Relaxed structures from a DFT study of Ge on Cd's site in CdSe (P63mc)

They can include metastable forms and reference structures, such as a clean host or a free molecule. Learned potentials proposed many of the starting structures, and made any amorphous part.

A periodic cell (Cd23GeSe24, charge +2), relaxed in r2SCAN+rVV10:
48
Lattice="8.6326 0 -7.0431 -4.3163 7.476 -7.0431 4.3163 7.476 7.0431" pbc="T T T"
Se 2.131 8.733 -7.96
Se 6.454 8.696 -7.956
Se 4.285 4.983 -7.924
Cd 4.299 2.546 -6.971
Ge 8.628 2.486 -7.038
Cd 2.135 6.242 -7.026
Cd 6.406 6.221 -7.032
Cd 8.613 9.935 -7.024
Cd 4.3 9.96 -7.028
Cd 6.505 13.65 -7.037
Se 8.648 2.5 -4.628
Se 2.142 6.241 -4.377
Se 6.465 6.241 -4.409
Se 0.018 9.981 -4.416
Se 4.322 9.974 -4.393
Se 8.642 9.955 -4.375
Se 6.484 13.703 -4.415
Se 4.306 2.506 -4.34
Se -2.149 6.211 -4.342
Cd 6.448 1.217 -3.555
Cd 0.025 4.939 -3.556
Cd 8.622 5.042 -3.55
Cd 4.307 5.019 -3.519
Cd -2.089 8.706 -3.55
Cd 2.172 8.73 -3.511
Cd 6.473 8.731 -3.51
Cd 8.62 12.442 -3.521
Cd 0.039 12.461 -3.523
Cd 4.329 12.459 -3.512
Se 4.326 5.001 -0.879
Se 8.651 4.982 -0.914
Se 2.123 8.666 -0.866
Se 6.529 8.723 -0.866
Se 0.002 12.427 -0.883
Se 4.281 12.499 -0.867
Se 1.951 1.337 -0.79
Se -0.001 4.756 -0.785
Se 10.978 8.839 -0.784
Cd 4.309 9.958 -0.082
Cd 4.327 2.539 0.003
Cd 6.496 6.231 0.012
Cd 2.208 6.209 0.073
Cd 2.109 13.651 0.069
Se 4.325 9.968 2.586
Se 2.179 6.245 2.705
Se 6.498 6.245 2.662
Cd 6.441 8.728 3.483
Cd 2.193 8.763 3.484

A periodic cell (Cd23GeSe24), relaxed in r2SCAN+rVV10:
48
Lattice="8.6326 0 -7.0431 -4.3163 7.476 -7.0431 4.3163 7.476 7.0431" pbc="T T T"
Cd 4.323 4.992 -10.576
Se 4.324 4.977 -7.932
Se 2.144 8.717 -7.922
Se 6.49 8.726 -7.909
Cd 2.165 6.226 -7.055
Cd 6.488 6.224 -7.07
Cd 4.314 9.961 -7.084
Ge 8.592 2.484 -7.025
Se 4.321 2.491 -4.422
Se -2.154 6.235 -4.419
Se 2.175 6.238 -4.414
Se 6.489 6.224 -4.422
Se 0.009 9.968 -4.397
Se 4.324 9.973 -4.429
Se 8.63 9.974 -4.408
Se 6.478 13.711 -4.409
Se 8.651 2.482 -4.318
Cd 0.011 5 -3.565
Cd 6.472 8.718 -3.552
Cd 2.168 1.25 -3.533
Cd 6.469 1.246 -3.518
Cd 4.331 4.983 -3.545
Cd 8.639 4.993 -3.51
Cd -2.131 8.712 -3.501
Cd 2.178 8.732 -3.539
Cd 4.322 12.458 -3.54
Se 2.163 1.261 -0.886
Se 0.021 4.998 -0.924
Se 4.316 4.981 -0.899
Se 8.608 4.982 -0.871
Se 2.161 8.727 -0.895
Se 6.442 8.709 -0.904
Se 10.728 8.685 -0.927
Se -0.002 12.469 -0.879
Se 4.327 12.457 -0.892
Cd 4.322 2.504 0.006
Cd 2.168 6.24 -0.021
Cd 6.457 6.232 0.007
Cd 10.771 6.214 -0.009
Cd 0.013 9.976 -0.004
Cd 4.31 9.973 -0.006
Cd 8.592 9.955 -0.027
Cd 2.168 13.708 -0.022
Se 2.162 6.216 2.619
Se 6.47 6.231 2.648
Se 4.318 9.968 2.637
Cd 4.315 4.982 3.522
Cd 2.15 8.711 3.479

A periodic cell (Cd23GeSe24, charge +1, atomic moments summing to 0.7 μB), relaxed in r2SCAN+rVV10:
48
Lattice="8.6326 0 -7.0431 -4.3163 7.476 -7.0431 4.3163 7.476 7.0431" pbc="T T T"
Se 4.296 4.971 -7.917
Se 2.14 8.719 -7.942
Se 6.461 8.706 -7.933
Cd 4.285 2.499 -7.008
Ge 8.618 2.484 -7.037
Cd 2.143 6.23 -7.034
Cd 6.437 6.217 -7.041
Cd 8.616 9.949 -7.035
Cd 4.301 9.95 -7.033
Cd 6.474 13.664 -7.044
Se 8.645 2.484 -4.461
Se 4.309 2.494 -4.372
Se -2.156 6.212 -4.375
Se 2.152 6.233 -4.389
Se 6.472 6.229 -4.406
Se 0.009 9.969 -4.408
Se 4.316 9.969 -4.394
Se 8.626 9.961 -4.389
Se 6.478 13.699 -4.409
Cd 0.014 4.958 -3.55
Cd 6.46 1.228 -3.54
Cd 4.313 5 -3.525
Cd 8.625 5.007 -3.524
Cd -2.114 8.702 -3.527
Cd 2.164 8.725 -3.519
Cd 6.469 8.722 -3.52
Cd 0.018 12.456 -3.523
Cd 4.32 12.46 -3.52
Cd 8.624 12.451 -3.515
Se 0 4.899 -0.854
Se 4.314 4.989 -0.882
Se 8.625 4.971 -0.887
Se 2.132 8.693 -0.876
Se 6.475 8.718 -0.875
Se 10.837 8.75 -0.855
Se -0.006 12.441 -0.882
Se 4.299 12.473 -0.875
Se 2.079 1.278 -0.843
Cd 4.325 2.515 0.002
Cd 2.177 6.22 0.033
Cd 6.472 6.23 0.006
Cd 4.293 9.966 -0.037
Cd 2.129 13.674 0.032
Se 4.312 9.959 2.617
Se 2.164 6.222 2.668
Se 6.48 6.234 2.651
Cd 2.158 8.729 3.487
Cd 6.455 8.723 3.5

A periodic cell (Cd47GeSe48, charge +2), relaxed in r2SCAN+rVV10:
96
Lattice="0 0 14.0861 12.9489 7.476 0 0 14.9521 0" pbc="T T T"
Ge -0.001 2.487 0.002
Cd 4.336 2.557 0.033
Cd 6.494 6.24 0.025
Cd 4.316 9.965 0.005
Cd 6.444 13.716 0.025
Cd 10.712 13.685 0.038
Cd 12.946 17.41 0.025
Cd 10.835 21.12 0.036
Cd 2.228 6.209 0.057
Cd 8.61 10.036 0.058
Cd 2.099 13.645 0.057
Se 0.004 2.491 2.411
Se 4.319 9.968 2.646
Se 8.636 17.445 2.638
Se 4.334 2.513 2.653
Se 2.183 6.229 2.672
Se 6.485 6.234 2.661
Se 0.002 9.959 2.661
Se 8.625 9.989 2.672
Se 2.147 13.686 2.671
Se 6.468 13.711 2.661
Se 10.768 13.707 2.656
Se 10.804 21.161 2.655
Cd 10.739 8.684 3.486
Cd 12.944 12.531 3.488
Cd 2.23 16.167 3.488
Cd 6.495 16.196 3.546
Cd 10.786 16.213 3.548
Cd 8.626 19.923 3.547
Cd 4.347 4.995 3.572
Cd 2.166 8.741 3.554
Cd 6.458 8.717 3.554
Cd 4.33 12.445 3.554
Cd 8.609 12.479 3.574
Cd 12.945 19.905 3.573
Se 2.154 1.251 6.118
Se 0.001 4.973 6.118
Se 10.803 8.726 6.117
Se 4.32 4.981 6.205
Se 2.164 8.716 6.19
Se 6.481 8.728 6.191
Se -0.001 12.459 6.206
Se 4.311 12.459 6.191
Se 8.636 12.462 6.207
Se 6.47 16.203 6.184
Se 10.791 16.187 6.185
Se 8.644 19.939 6.185
Cd 0.004 2.492 6.982
Cd 2.153 6.223 7.045
Cd 8.646 9.963 7.046
Cd 2.159 13.715 7.046
Cd 6.486 6.234 7.052
Cd 10.793 6.242 7.054
Cd 0.001 9.957 7.052
Cd 4.319 9.967 7.067
Cd 6.469 13.711 7.053
Cd 10.804 13.699 7.056
Cd 4.311 17.438 7.053
Cd 8.636 17.444 7.051
Se 0.004 2.491 9.637
Se 2.147 6.225 9.709
Se 6.484 6.235 9.696
Se 10.79 6.253 9.716
Se 0.003 9.958 9.697
Se 4.319 9.966 9.717
Se 8.647 9.956 9.71
Se 2.164 13.72 9.71
Se 6.469 13.707 9.697
Se 10.816 13.693 9.718
Se 4.302 17.431 9.716
Se 8.636 17.443 9.701
Cd 2.132 1.253 10.516
Cd 0.013 4.95 10.521
Cd 4.328 4.989 10.526
Cd 10.818 8.745 10.52
Cd 0 12.449 10.524
Cd 8.626 12.464 10.526
Cd 2.159 8.725 10.573
Cd 6.474 8.719 10.573
Cd 4.321 12.456 10.573
Cd 6.482 16.195 10.56
Cd 10.792 16.2 10.56
Cd 8.631 19.932 10.558
Se 4.337 4.997 13.18
Se 8.659 5.011 13.213
Se 2.147 8.672 13.225
Se 6.518 8.733 13.225
Se 4.274 12.488 13.224
Se 8.599 12.469 13.18
Se 10.799 16.149 13.214
Se 6.43 16.206 13.214
Se 12.946 19.899 13.178
Se 1.964 1.35 13.295
Se 0.002 4.759 13.298
Se 10.978 8.831 13.298
Cd 8.631 17.44 14.082

A periodic cell (Cd47GeSe48), relaxed in r2SCAN+rVV10:
96
Lattice="0 0 14.0861 12.9489 7.476 0 0 14.9521 0" pbc="T T T"
Cd 6.471 6.227 0.003
Cd 4.302 9.976 0.005
Ge 12.918 9.962 0.014
Cd 2.163 13.702 0.001
Cd 6.478 13.703 0.004
Cd 4.323 17.444 0.014
Cd 8.628 17.431 0.006
Cd 12.938 17.45 0.002
Cd 10.769 21.164 0.005
Se 2.153 6.23 2.644
Se 6.475 6.231 2.647
Se 10.789 6.235 2.649
Se 4.315 9.969 2.648
Se 8.636 9.964 2.638
Se 2.162 13.71 2.647
Se 6.476 13.705 2.648
Se 10.799 13.7 2.641
Se 12.947 17.448 2.646
Se 0.011 2.492 2.723
Se 4.318 17.442 2.657
Se 8.636 17.442 2.65
Cd 4.313 4.988 3.524
Cd 2.155 8.724 3.519
Cd 6.474 8.725 3.52
Cd 10.781 8.72 3.547
Cd 0.002 12.465 3.52
Cd 4.317 12.461 3.523
Cd 8.637 12.457 3.514
Cd 6.481 16.195 3.528
Cd 10.793 16.192 3.519
Cd 8.632 19.933 3.523
Cd 0.001 4.997 3.554
Cd 2.177 16.186 3.56
Se -0.001 4.993 6.196
Se 4.316 4.984 6.169
Se 2.155 8.728 6.163
Se 6.469 8.722 6.164
Se 10.781 8.718 6.192
Se 0.004 12.46 6.165
Se 4.316 12.463 6.168
Se 8.631 12.462 6.159
Se 2.168 16.192 6.201
Se 6.476 16.195 6.172
Se 10.791 16.2 6.164
Se 8.63 19.932 6.167
Cd 0 2.49 7.047
Cd 2.165 6.239 7.044
Cd 6.475 6.231 7.042
Cd 4.314 9.971 7.04
Cd 8.622 9.973 7.042
Cd 6.476 13.704 7.047
Cd 10.781 13.712 7.046
Cd 8.634 17.442 7.047
Cd 12.947 17.446 7.044
Cd 10.79 21.172 7.042
Cd 2.159 13.697 7.059
Cd 4.326 17.447 7.055
Se 4.319 2.496 9.699
Se 2.169 6.237 9.688
Se 6.478 6.231 9.687
Se 4.312 9.974 9.685
Se 8.621 9.976 9.684
Se 12.944 9.967 9.695
Se 2.154 13.706 9.705
Se 6.474 13.709 9.692
Se 10.781 13.71 9.691
Se 8.63 17.441 9.692
Se 12.946 17.446 9.689
Se 10.792 21.168 9.684
Cd 0.002 4.997 10.538
Cd 10.774 8.711 10.534
Cd 2.162 1.249 10.567
Cd 4.321 4.987 10.569
Cd 2.155 8.729 10.566
Cd 6.468 8.723 10.558
Cd 4.317 12.463 10.567
Cd 8.628 12.461 10.57
Cd 6.474 16.197 10.575
Cd 10.79 16.2 10.568
Cd 8.631 19.933 10.568
Cd 12.947 19.934 10.575
Se 0.003 5.01 13.188
Se 4.309 4.981 13.216
Se 2.148 8.74 13.209
Se 6.444 8.716 13.204
Se 10.729 8.688 13.176
Se 4.318 12.463 13.211
Se 8.634 12.456 13.215
Se 2.164 16.195 13.215
Se 6.473 16.19 13.217
Se 10.786 16.198 13.211
Se 8.617 19.917 13.212
Se 12.945 19.944 13.219
Cd 2.16 6.249 14.083
Cd 8.596 9.96 14.077
Cd 10.792 13.709 14.081

A periodic cell (Cd23GeSe24, charge +2), relaxed in HSE06:
48
Lattice="8.6326 0 -7.0431 -4.3163 7.476 -7.0431 4.3163 7.476 7.0431" pbc="T T T"
Se 2.129 8.732 -7.958
Se 6.455 8.695 -7.958
Se 4.278 4.983 -7.922
Ge 8.629 2.489 -7.036
Cd 4.286 2.552 -6.967
Cd 2.129 6.241 -7.026
Cd 6.396 6.222 -7.031
Cd 8.614 9.931 -7.025
Cd 4.301 9.958 -7.027
Cd 6.504 13.638 -7.035
Se 8.645 2.499 -4.627
Se 2.145 6.241 -4.377
Se 6.464 6.243 -4.41
Se 0.022 9.984 -4.414
Se 4.323 9.975 -4.39
Se 8.645 9.956 -4.376
Se 6.486 13.699 -4.414
Se 4.304 2.51 -4.339
Se -2.148 6.21 -4.341
Cd 6.437 1.21 -3.554
Cd 0.027 4.938 -3.567
Cd 8.623 5.055 -3.553
Cd -2.077 8.703 -3.551
Cd 4.309 5.022 -3.518
Cd 2.173 8.73 -3.511
Cd 6.477 8.733 -3.511
Cd 8.622 12.441 -3.52
Cd 0.043 12.461 -3.522
Cd 4.328 12.461 -3.511
Se 4.329 5.003 -0.877
Se 8.648 4.98 -0.916
Se 2.124 8.664 -0.867
Se 6.523 8.725 -0.867
Se 0.002 12.423 -0.881
Se 4.279 12.494 -0.868
Se 1.947 1.336 -0.789
Se 0 4.756 -0.788
Se 10.981 8.841 -0.784
Cd 4.306 9.957 -0.082
Cd 4.332 2.545 0.007
Cd 6.496 6.233 0.013
Cd 2.218 6.212 0.078
Cd 2.107 13.637 0.075
Se 4.326 9.969 2.585
Se 2.184 6.246 2.705
Se 6.498 6.247 2.663
Cd 6.438 8.731 3.474
Cd 2.198 8.766 3.474

A periodic cell (Cd23GeSe24), relaxed in HSE06:
48
Lattice="8.6326 0 -7.0431 -4.3163 7.476 -7.0431 4.3163 7.476 7.0431" pbc="T T T"
Cd 4.323 4.992 -10.576
Se 4.324 4.977 -7.932
Se 2.144 8.717 -7.922
Se 6.49 8.726 -7.909
Cd 2.165 6.226 -7.055
Cd 6.488 6.224 -7.07
Cd 4.314 9.961 -7.084
Ge 8.592 2.484 -7.025
Se 4.321 2.491 -4.422
Se -2.154 6.235 -4.419
Se 2.175 6.238 -4.414
Se 6.489 6.224 -4.422
Se 0.009 9.968 -4.397
Se 4.324 9.973 -4.429
Se 8.63 9.974 -4.408
Se 6.478 13.711 -4.409
Se 8.651 2.482 -4.318
Cd 0.011 5 -3.565
Cd 6.472 8.718 -3.552
Cd 2.168 1.25 -3.533
Cd 6.469 1.246 -3.518
Cd 4.331 4.983 -3.545
Cd 8.639 4.993 -3.51
Cd -2.131 8.712 -3.501
Cd 2.178 8.732 -3.539
Cd 4.322 12.458 -3.54
Se 2.163 1.261 -0.886
Se 0.021 4.998 -0.924
Se 4.316 4.981 -0.899
Se 8.608 4.982 -0.871
Se 2.161 8.727 -0.895
Se 6.442 8.709 -0.904
Se 10.728 8.685 -0.927
Se -0.002 12.469 -0.879
Se 4.327 12.457 -0.892
Cd 4.322 2.504 0.006
Cd 2.168 6.24 -0.021
Cd 6.457 6.232 0.007
Cd 10.771 6.214 -0.009
Cd 0.013 9.976 -0.004
Cd 4.31 9.973 -0.006
Cd 8.592 9.955 -0.027
Cd 2.168 13.708 -0.022
Se 2.162 6.216 2.619
Se 6.47 6.231 2.648
Se 4.318 9.968 2.637
Cd 4.315 4.982 3.522
Cd 2.15 8.711 3.479

A periodic cell (Cd23GeSe24, charge +1, net moment 1 μB), relaxed in HSE06:
48
Lattice="8.6326 0 -7.0431 -4.3163 7.476 -7.0431 4.3163 7.476 7.0431" pbc="T T T"
Se 4.296 4.972 -7.918
Se 2.135 8.718 -7.94
Se 6.459 8.701 -7.934
Cd 4.286 2.503 -7.012
Ge 8.614 2.479 -7.041
Cd 2.141 6.227 -7.037
Cd 6.436 6.215 -7.041
Cd 8.614 9.948 -7.035
Cd 4.299 9.951 -7.038
Cd 6.474 13.665 -7.043
Se 8.643 2.487 -4.481
Se 4.311 2.494 -4.374
Se -2.155 6.218 -4.374
Se 2.153 6.233 -4.39
Se 6.474 6.23 -4.406
Se 0.008 9.972 -4.407
Se 4.318 9.97 -4.397
Se 8.633 9.962 -4.389
Se 6.481 13.703 -4.409
Cd 0.014 4.96 -3.55
Cd 6.46 1.227 -3.537
Cd 4.315 4.998 -3.526
Cd 8.626 5.009 -3.528
Cd -2.116 8.706 -3.529
Cd 2.165 8.725 -3.518
Cd 6.473 8.722 -3.521
Cd 0.019 12.457 -3.522
Cd 4.323 12.461 -3.52
Cd 8.626 12.45 -3.517
Se 4.311 4.984 -0.881
Se 8.624 4.974 -0.89
Se 2.131 8.69 -0.872
Se 6.479 8.714 -0.875
Se -0.008 12.441 -0.878
Se 4.292 12.473 -0.874
Se 2.062 1.284 -0.839
Se -0.004 4.88 -0.847
Se 10.849 8.756 -0.845
Cd 4.32 2.512 0.002
Cd 2.176 6.215 0.031
Cd 6.47 6.227 0.007
Cd 4.297 9.961 -0.037
Cd 2.127 13.673 0.031
Se 4.314 9.962 2.621
Se 2.164 6.228 2.668
Se 6.482 6.237 2.655
Cd 2.165 8.732 3.493
Cd 6.456 8.725 3.5

A periodic cell (Cd23GeSe24, charge +2), relaxed in DD-RSH-CAM:
48
Lattice="8.6326 0 -7.0431 -4.3163 7.476 -7.0431 4.3163 7.476 7.0431" pbc="T T T"
Se 2.129 8.733 -7.96
Se 6.454 8.694 -7.96
Se 4.28 4.982 -7.922
Ge 8.63 2.489 -7.036
Cd 4.29 2.55 -6.967
Cd 2.13 6.242 -7.026
Cd 6.399 6.22 -7.033
Cd 8.613 9.932 -7.025
Cd 4.301 9.958 -7.027
Cd 6.504 13.643 -7.037
Se 8.645 2.498 -4.639
Se 2.143 6.241 -4.376
Se 6.465 6.242 -4.412
Se 0.021 9.983 -4.416
Se 4.323 9.975 -4.389
Se 8.646 9.955 -4.375
Se 6.486 13.701 -4.415
Se 4.305 2.509 -4.338
Se -2.147 6.211 -4.34
Cd 6.44 1.212 -3.556
Cd 0.026 4.938 -3.564
Cd 8.623 5.05 -3.555
Cd -2.081 8.705 -3.553
Cd 4.309 5.021 -3.518
Cd 2.172 8.73 -3.51
Cd 6.477 8.732 -3.511
Cd 8.621 12.441 -3.52
Cd 0.042 12.461 -3.522
Cd 4.329 12.461 -3.511
Se 4.327 5.002 -0.877
Se 8.649 4.98 -0.918
Se 2.123 8.662 -0.866
Se 6.525 8.724 -0.865
Se 0.002 12.424 -0.88
Se 4.278 12.496 -0.866
Se 1.938 1.342 -0.785
Se 0 4.744 -0.784
Se 10.99 8.847 -0.78
Cd 4.306 9.957 -0.083
Cd 4.329 2.543 0.005
Cd 6.497 6.232 0.013
Cd 2.215 6.21 0.078
Cd 2.107 13.642 0.075
Se 4.326 9.969 2.585
Se 2.183 6.246 2.707
Se 6.498 6.248 2.664
Cd 6.438 8.732 3.477
Cd 2.198 8.765 3.478

A periodic cell (Cd23GeSe24), relaxed in DD-RSH-CAM:
48
Lattice="8.6326 0 -7.0431 -4.3163 7.476 -7.0431 4.3163 7.476 7.0431" pbc="T T T"
Cd 4.323 4.992 -10.576
Se 4.324 4.977 -7.932
Se 2.144 8.717 -7.922
Se 6.49 8.726 -7.909
Cd 2.165 6.226 -7.055
Cd 6.488 6.224 -7.07
Cd 4.314 9.961 -7.084
Ge 8.592 2.484 -7.025
Se 4.321 2.491 -4.422
Se -2.154 6.235 -4.419
Se 2.175 6.238 -4.414
Se 6.489 6.224 -4.422
Se 0.009 9.968 -4.397
Se 4.324 9.973 -4.429
Se 8.63 9.974 -4.408
Se 6.478 13.711 -4.409
Se 8.651 2.482 -4.318
Cd 0.011 5 -3.565
Cd 6.472 8.718 -3.552
Cd 2.168 1.25 -3.533
Cd 6.469 1.246 -3.518
Cd 4.331 4.983 -3.545
Cd 8.639 4.993 -3.51
Cd -2.131 8.712 -3.501
Cd 2.178 8.732 -3.539
Cd 4.322 12.458 -3.54
Se 2.163 1.261 -0.886
Se 0.021 4.998 -0.924
Se 4.316 4.981 -0.899
Se 8.608 4.982 -0.871
Se 2.161 8.727 -0.895
Se 6.442 8.709 -0.904
Se 10.728 8.685 -0.927
Se -0.002 12.469 -0.879
Se 4.327 12.457 -0.892
Cd 4.322 2.504 0.006
Cd 2.168 6.24 -0.021
Cd 6.457 6.232 0.007
Cd 10.771 6.214 -0.009
Cd 0.013 9.976 -0.004
Cd 4.31 9.973 -0.006
Cd 8.592 9.955 -0.027
Cd 2.168 13.708 -0.022
Se 2.162 6.216 2.619
Se 6.47 6.231 2.648
Se 4.318 9.968 2.637
Cd 4.315 4.982 3.522
Cd 2.15 8.711 3.479

A periodic cell (Cd23GeSe24, charge +1, net moment 1 μB), relaxed in DD-RSH-CAM:
48
Lattice="8.6326 0 -7.0431 -4.3163 7.476 -7.0431 4.3163 7.476 7.0431" pbc="T T T"
Se 4.297 4.972 -7.918
Se 2.134 8.718 -7.94
Se 6.458 8.7 -7.935
Cd 4.289 2.502 -7.012
Ge 8.614 2.479 -7.041
Cd 2.141 6.228 -7.037
Cd 6.439 6.214 -7.042
Cd 8.613 9.948 -7.036
Cd 4.299 9.952 -7.038
Cd 6.474 13.668 -7.044
Se 8.643 2.487 -4.494
Se 4.311 2.494 -4.373
Se -2.155 6.219 -4.374
Se 2.152 6.233 -4.389
Se 6.475 6.229 -4.407
Se 0.006 9.971 -4.408
Se 4.318 9.97 -4.396
Se 8.634 9.961 -4.388
Se 6.481 13.704 -4.41
Cd 6.461 1.228 -3.539
Cd 0.013 4.959 -3.548
Cd 4.315 4.998 -3.526
Cd 8.626 5.006 -3.529
Cd -2.119 8.708 -3.531
Cd 2.164 8.725 -3.518
Cd 6.473 8.721 -3.521
Cd 0.018 12.457 -3.522
Cd 4.324 12.462 -3.52
Cd 8.626 12.45 -3.518
Se 4.31 4.984 -0.881
Se 8.625 4.974 -0.89
Se 2.13 8.689 -0.871
Se 6.48 8.714 -0.874
Se -0.007 12.443 -0.878
Se 4.291 12.474 -0.873
Se 2.052 1.29 -0.835
Se -0.004 4.869 -0.843
Se 10.859 8.761 -0.842
Cd 4.318 2.511 0.001
Cd 2.175 6.214 0.031
Cd 6.47 6.226 0.007
Cd 4.298 9.961 -0.037
Cd 2.127 13.676 0.031
Se 4.314 9.962 2.622
Se 2.164 6.228 2.669
Se 6.482 6.238 2.656
Cd 2.166 8.732 3.495
Cd 6.456 8.725 3.502
